Relaxed structures: WMo3Se8

In WMo3Se8, every Mo atom was replaced by Ti, Nb or Ta. Each began in the structure of WMo3Se8, and the atoms and the lattice relaxed within its symmetry.

WMo3Se8 (P-6m2), relaxed in r2SCAN+D3(BJ) (VASP):
{"group": "P-6m2", "cell": {"a": 3.301, "c": 26.04}, "sites": [["Mo", "1a", 0, 0, 0], ["Mo", "2h", "1/3", "2/3", 0.2497], ["Se", "2g", 0, 0, 0.186], ["Se", "2g", 0, 0, 0.3134], ["Se", "2h", "1/3", "2/3", 0.0637], ["Se", "2h", "1/3", "2/3", 0.4361], ["W", "1b", 0, 0, 0.5]]}

WMo3Se8 (P-6m2), relaxed in LDA (GPAW):
{"group": "P-6m2", "cell": {"a": 3.246, "c": 25.452}, "sites": [["Mo", "1a", 0, 0, 0], ["Mo", "2h", "1/3", "2/3", 0.2496], ["Se", "2g", 0, 0, 0.1845], ["Se", "2g", 0, 0, 0.3146], ["Se", "2h", "1/3", "2/3", 0.0651], ["Se", "2h", "1/3", "2/3", 0.4345], ["W", "1b", 0, 0, 0.5]]}

WMo3Se8 (P-6m2), relaxed in vdW-DF2 (VASP):
{"group": "P-6m2", "cell": {"a": 3.446, "c": 27.344}, "sites": [["Mo", "1a", 0, 0, 0], ["Mo", "2h", "1/3", "2/3", 0.2498], ["Se", "2g", 0, 0, 0.1878], ["Se", "2g", 0, 0, 0.3118], ["Se", "2h", "1/3", "2/3", 0.062], ["Se", "2h", "1/3", "2/3", 0.4378], ["W", "1b", 0, 0, 0.5]]}

WTi3Se8 (P-6m2), relaxed in rev-vdW-DF2 (VASP):
{"group": "P-6m2", "cell": {"a": 3.428, "c": 25.372}, "sites": [["Se", "2g", 0, 0, 0.1855], ["Se", "2g", 0, 0, 0.3137], ["Se", "2h", "1/3", "2/3", 0.0641], ["Se", "2h", "1/3", "2/3", 0.4353], ["Ti", "1a", 0, 0, 0], ["Ti", "2h", "1/3", "2/3", 0.2494], ["W", "1b", 0, 0, 0.5]]}

WTi3Se8 (P-6m2), relaxed in vdW-DF2 (VASP):
{"group": "P-6m2", "cell": {"a": 3.567, "c": 26.879}, "sites": [["Se", "2g", 0, 0, 0.189], ["Se", "2g", 0, 0, 0.3114], ["Se", "2h", "1/3", "2/3", 0.0612], ["Se", "2h", "1/3", "2/3", 0.4382], ["Ti", "1a", 0, 0, 0], ["Ti", "2h", "1/3", "2/3", 0.25], ["W", "1b", 0, 0, 0.5]]}

WNb3Se8 (P-6m2), relaxed in rev-vdW-DF2 (VASP):
{"group": "P-6m2", "cell": {"a": 3.408, "c": 25.88}, "sites": [["Nb", "1a", 0, 0, 0], ["Nb", "2h", "1/3", "2/3", 0.2505], ["Se", "2g", 0, 0, 0.1849], ["Se", "2g", 0, 0, 0.3162], ["Se", "2h", "1/3", "2/3", 0.0657], ["Se", "2h", "1/3", "2/3", 0.4363], ["W", "1b", 0, 0, 0.5]]}

WNb3Se8 (P-6m2), relaxed in vdW-DF2 (VASP):
{"group": "P-6m2", "cell": {"a": 3.555, "c": 27.145}, "sites": [["Nb", "1a", 0, 0, 0], ["Nb", "2h", "1/3", "2/3", 0.2506], ["Se", "2g", 0, 0, 0.1875], ["Se", "2g", 0, 0, 0.3137], ["Se", "2h", "1/3", "2/3", 0.0631], ["Se", "2h", "1/3", "2/3", 0.4387], ["W", "1b", 0, 0, 0.5]]}

WTa3Se8 (P-6m2), relaxed in rev-vdW-DF2 (VASP):
{"group": "P-6m2", "cell": {"a": 3.41, "c": 25.966}, "sites": [["Se", "2g", 0, 0, 0.1853], ["Se", "2g", 0, 0, 0.3159], ["Se", "2h", "1/3", "2/3", 0.0653], ["Se", "2h", "1/3", "2/3", 0.4365], ["Ta", "1a", 0, 0, 0], ["Ta", "2h", "1/3", "2/3", 0.2506], ["W", "1b", 0, 0, 0.5]]}

WTa3Se8 (P-6m2), relaxed in LDA (GPAW):
{"group": "P-6m2", "cell": {"a": 3.352, "c": 25.31}, "sites": [["Se", "2g", 0, 0, 0.1843], ["Se", "2g", 0, 0, 0.3167], ["Se", "2h", "1/3", "2/3", 0.0662], ["Se", "2h", "1/3", "2/3", 0.4357], ["Ta", "1a", 0, 0, 0], ["Ta", "2h", "1/3", "2/3", 0.2505], ["W", "1b", 0, 0, 0.5]]}

WTa3Se8 (P-6m2), relaxed in vdW-DF2 (VASP):
{"group": "P-6m2", "cell": {"a": 3.55, "c": 27.23}, "sites": [["Se", "2g", 0, 0, 0.188], ["Se", "2g", 0, 0, 0.3136], ["Se", "2h", "1/3", "2/3", 0.0628], ["Se", "2h", "1/3", "2/3", 0.4388], ["Ta", "1a", 0, 0, 0], ["Ta", "2h", "1/3", "2/3", 0.2507], ["W", "1b", 0, 0, 0.5]]}

WTi3Se8 (P-6m2), held on the lattice of WMo3Se8, relaxed in r2SCAN+D3(BJ) (VASP):
{"group": "P-6m2", "cell": {"a": 3.302, "c": 26.037}, "sites": [["Se", "2g", 0, 0, 0.1869], ["Se", "2g", 0, 0, 0.3133], ["Se", "2h", "1/3", "2/3", 0.0632], ["Se", "2h", "1/3", "2/3", 0.4361], ["Ti", "1a", 0, 0, 0], ["Ti", "2h", "1/3", "2/3", 0.2501], ["W", "1b", 0, 0, 0.5]]}

WTi3Se8 (P-6m2), held on the lattice of WMo3Se8, relaxed in rev-vdW-DF2 (VASP):
{"group": "P-6m2", "cell": {"a": 3.303, "c": 26.075}, "sites": [["Se", "2g", 0, 0, 0.186], ["Se", "2g", 0, 0, 0.3139], ["Se", "2h", "1/3", "2/3", 0.064], ["Se", "2h", "1/3", "2/3", 0.4353], ["Ti", "1a", 0, 0, 0], ["Ti", "2h", "1/3", "2/3", 0.2499], ["W", "1b", 0, 0, 0.5]]}

WTi3Se8 (P-6m2), held on the lattice of WMo3Se8, relaxed in vdW-DF2 (VASP):
{"group": "P-6m2", "cell": {"a": 3.446, "c": 27.34}, "sites": [["Se", "2g", 0, 0, 0.1889], ["Se", "2g", 0, 0, 0.3113], ["Se", "2h", "1/3", "2/3", 0.0612], ["Se", "2h", "1/3", "2/3", 0.4378], ["Ti", "1a", 0, 0, 0], ["Ti", "2h", "1/3", "2/3", 0.25], ["W", "1b", 0, 0, 0.5]]}
